Relaxed structures: TlCrF6

One point defect at a time was put into TlCrF6: F vacancy; Cr-on-Tl antisite; Xe interstitial. The perfect cell has 32 atoms. Its lattice was held, and the atoms relaxed.

A neutral F vacancy in TlCrF6 (R-3), 32-atom cell, spin-polarized, relaxed in r2SCAN (VASP):
31
Lattice="0 5.8606 4.7591 -5.0754 -2.9303 4.7591 5.0754 -2.9303 4.7591" pbc="T T T"
F 0.648 1.563 3.437
F -1.739 -0.103 3.466
F 1.087 -1.397 3.633
Tl -5.038 -2.902 4.756
Tl 2.325 1.173 5.033
F -0.734 -1.296 5.947
F 4.299 -1.261 5.946
F -3.296 -2.999 6.047
F 1.789 -3.025 5.991
F -3.448 0.017 6.041
F -0.966 4.407 6.008
F -0.796 1.308 6.098
F 1.668 3.154 6.12
Cr -2.513 -4.364 7.146
Cr 2.559 -4.373 7.112
Cr -5.038 0.03 7.121
Cr -0.213 -0.066 7.278
F -1.673 -3.032 8.144
F 0.851 -1.38 8.112
F 3.468 0.022 8.139
F 1.013 -4.371 8.219
F -1.74 3.063 8.219
F 3.347 3.063 8.236
F 0.735 1.249 8.263
F -4.279 1.336 8.281
F -1.649 -0.124 8.373
Tl 2.564 -1.443 9.493
Tl 0.012 2.904 9.491
F 1.784 0.15 10.747
F -1.002 1.453 10.73
F -0.634 -1.551 10.777

A neutral F vacancy in TlCrF6 (R-3), 32-atom cell, spin-polarized, relaxed in PBEsol (GPAW):
31
Lattice="0 5.9019 4.7369 -5.1112 -2.9509 4.7369 5.1112 -2.9509 4.7369" pbc="T T T"
F -1.791 -0.085 3.432
F 0.691 1.627 3.406
F 1.1 -1.43 3.568
Tl -5.068 -2.928 4.721
Tl 2.168 0.866 5.287
F 4.377 -1.278 5.948
F -0.706 -1.245 5.873
F 1.793 -3.054 5.953
F -3.315 -3.041 6.025
F -3.48 0.001 6.039
F -1.002 4.47 5.983
F -0.867 1.35 6.082
F 1.748 3.219 6.083
Cr -2.533 -4.395 7.105
Cr 2.563 -4.379 7.075
Cr -5.051 0.011 7.103
Cr -0.181 -0.022 7.188
F 0.906 -1.329 7.976
F -1.74 -3.106 8.114
F 3.549 0.013 8.113
F 1.024 -4.396 8.176
F -4.316 1.331 8.221
F 0.734 1.294 8.185
F -1.779 3.137 8.181
F 3.371 3.108 8.178
F -1.535 -0.12 8.305
Tl -0.006 2.927 9.44
Tl 2.53 -1.438 9.454
F -0.604 -1.644 10.742
F 1.784 0.194 10.702
F -1.025 1.484 10.707

A neutral Cr-on-Tl antisite in TlCrF6 (R-3), 32-atom cell, spin-polarized, relaxed in r2SCAN (VASP):
{"group": "R-3", "cell": {"a": 10.151, "c": 14.277}, "sites": [["Cr", "3a", 0, 0, 0], ["Cr", "3b", 0, 0, 0.5], ["Cr", "9d", 0, 0.5, 0.5], ["F", "18f", 0.0026, 0.3227, 0.232], ["F", "18f", 0.0028, 0.8493, 0.5793], ["F", "18f", 0.0204, 0.1855, 0.751], ["F", "18f", 0.0365, 0.8651, 0.9209], ["Tl", "9e", 0, 0.5, 0]]}

A neutral Cr-on-Tl antisite in TlCrF6 (R-3), 32-atom cell, spin-polarized, relaxed in PBEsol (GPAW):
{"group": "R-3", "cell": {"a": 10.222, "c": 14.211}, "sites": [["Cr", "3a", 0, 0, 0], ["Cr", "3b", 0, 0, 0.5], ["Cr", "9d", 0, 0.5, 0.5], ["F", "18f", 0.0008, 0.85, 0.5788], ["F", "18f", 0.0021, 0.3201, 0.2311], ["F", "18f", 0.0223, 0.189, 0.7504], ["F", "18f", 0.0388, 0.8677, 0.9206], ["Tl", "9e", 0, 0.5, 0]]}

A neutral Xe interstitial in TlCrF6 (R-3), 32-atom cell, spin-polarized, relaxed in r2SCAN (VASP):
33
Lattice="0 5.8606 4.7591 -5.0754 -2.9303 4.7591 5.0754 -2.9303 4.7591" pbc="T T T"
F -1.727 -0.629 3.198
F 0.787 1.787 3.457
F 1.135 -1.545 3.713
Cr -0.047 2.829 4.832
Tl 0.145 -3.047 5.03
F -3.643 -0.67 5.193
F -0.713 1.125 5.428
F 1.641 2.866 5.851
F -0.867 -1.334 5.966
F 1.528 0.111 5.991
F 3.683 -1.678 6.156
F -2.857 2.048 6.167
F -0.744 3.886 6.199
F -3.433 -3.142 6.333
F 1.091 -2.494 6.997
Cr -0.119 0.123 6.972
Cr -2.477 3.702 7.031
Cr 2.497 4.162 7.144
F 0.382 1.75 7.804
F -1.792 0.008 7.926
F -1.496 -3.385 8.131
F 3.335 2.915 8.285
F 0.574 -0.612 8.565
F 3.436 -0.128 8.599
F -1.821 2.841 8.588
Tl 2.253 -1.963 8.804
F -4.476 1.475 8.843
Tl -2.446 -1.724 9.1
Tl 0.051 -5.337 9.702
F 1.897 1.55 10.18
F -1.174 1.242 10.629
Xe -0.528 -1.707 11.036
F 0.85 0.833 12.485

A neutral Xe interstitial in TlCrF6 (R-3), 32-atom cell, spin-polarized, relaxed in PBEsol (GPAW):
33
Lattice="0 5.9019 4.7369 -5.1112 -2.9509 4.7369 5.1112 -2.9509 4.7369" pbc="T T T"
F -1.78 -0.675 3.159
F 0.819 1.849 3.462
F 1.128 -1.585 3.671
Cr -0.047 2.845 4.828
Tl 0.148 -3.083 5.007
F -3.697 -0.65 5.156
F -0.693 1.137 5.411
F -0.822 -1.309 5.896
F 1.635 2.914 5.853
F 1.557 0.118 6.006
F 3.747 -1.664 6.157
F -2.874 2.059 6.159
F -0.777 3.877 6.187
F -3.47 -3.16 6.299
Cr -0.095 0.119 6.931
F 1.082 -2.545 6.958
Cr -2.506 3.705 6.992
Cr 2.503 4.22 7.112
F -1.763 0.014 7.848
F 0.379 1.732 7.779
F -1.548 -3.398 8.086
F 3.352 2.973 8.227
F 0.574 -0.635 8.511
F -1.848 2.848 8.522
F 3.486 -0.156 8.566
Tl 2.27 -1.985 8.734
F -4.555 1.485 8.829
Tl -2.436 -1.693 9.084
Tl 0.05 -5.35 9.653
F 1.916 1.528 10.135
F -1.209 1.261 10.577
Xe -0.505 -1.697 11.011
F 0.867 0.803 12.406
